Relaxed structures: SnGe

In SnGe, every Sn atom was replaced by Si or Ta. Each began in the structure of SnGe, and the atoms and the lattice relaxed within its symmetry.

SnGe (Pmma), relaxed in BLYP (VASP):
{"group": "Pmma", "cell": {"a": 4.489, "b": 4.516, "c": 6.419}, "sites": [["Ge", "2e", 0.25, 0, 0.1106], ["Sn", "2f", 0.25, 0.5, 0.358]]}

SnGe (Pmma), relaxed in MS2 (GPAW):
{"group": "Pmma", "cell": {"a": 4.29, "b": 4.324, "c": 6.145}, "sites": [["Ge", "2e", 0.25, 0, 0.1095], ["Sn", "2f", 0.25, 0.5, 0.3572]]}

SnGe (Pmma), relaxed in mBEEF (VASP):
{"group": "Pmma", "cell": {"a": 4.272, "b": 4.33, "c": 6.271}, "sites": [["Ge", "2e", 0.25, 0, 0.1107], ["Sn", "2f", 0.25, 0.5, 0.3569]]}

SnGe (Pmma), relaxed in LDA (SIESTA):
{"group": "Pmma", "cell": {"a": 4.295, "b": 4.313, "c": 6.131}, "sites": [["Ge", "2e", 0.25, 0, 0.1096], ["Sn", "2f", 0.25, 0.5, 0.3579]]}

SiGe (Pmma), relaxed in BLYP (VASP):
{"group": "Pmma", "cell": {"a": 4.027, "b": 4.039, "c": 5.707}, "sites": [["Ge", "2e", 0.25, 0, 0.1321], ["Si", "2f", 0.25, 0.5, 0.3819]]}

SiGe (Pmma), relaxed in MS2 (GPAW):
{"group": "Pmma", "cell": {"a": 3.918, "b": 3.93, "c": 5.549}, "sites": [["Ge", "2e", 0.25, 0, 0.1306], ["Si", "2f", 0.25, 0.5, 0.3805]]}

SiGe (Pmma), relaxed in mBEEF (VASP):
{"group": "Pmma", "cell": {"a": 3.917, "b": 3.888, "c": 5.541}, "sites": [["Ge", "2e", 0.25, 0, 0.1273], ["Si", "2f", 0.25, 0.5, 0.3798]]}

TaGe (Cmmm), unstable to distortion according to a learned potential, relaxed in r2SCAN (VASP):
{"group": "Cmmm", "cell": {"a": 2.915, "b": 5.1, "c": 5.191}, "sites": [["Ge", "2a", 0, 0, 0], ["Ta", "2d", 0, 0, 0.5]]}

TaGe (Cmmm), unstable to distortion according to a learned potential, relaxed in PBEsol (Quantum ESPRESSO):
{"group": "Cmmm", "cell": {"a": 2.876, "b": 5.044, "c": 5.185}, "sites": [["Ge", "2a", 0, 0, 0], ["Ta", "2d", 0, 0, 0.5]]}

TaGe (Cmmm), unstable to distortion according to a learned potential, relaxed in BLYP (VASP):
{"group": "Cmmm", "cell": {"a": 2.982, "b": 5.211, "c": 5.336}, "sites": [["Ge", "2a", 0, 0, 0], ["Ta", "2d", 0, 0, 0.5]]}

TaGe (Cmmm), unstable to distortion according to a learned potential, relaxed in MS2 (GPAW):
{"group": "Cmmm", "cell": {"a": 2.874, "b": 5.027, "c": 5.183}, "sites": [["Ge", "2a", 0, 0, 0], ["Ta", "2d", 0, 0, 0.5]]}

TaGe (Cmmm), unstable to distortion according to a learned potential, relaxed in mBEEF (VASP):
{"group": "Cmmm", "cell": {"a": 2.848, "b": 4.996, "c": 5.152}, "sites": [["Ge", "2a", 0, 0, 0], ["Ta", "2d", 0, 0, 0.5]]}

TaGe (Cmmm), unstable to distortion according to a learned potential, relaxed in LDA (SIESTA):
{"group": "Cmmm", "cell": {"a": 2.854, "b": 4.997, "c": 5.166}, "sites": [["Ge", "2a", 0, 0, 0], ["Ta", "2d", 0, 0, 0.5]]}
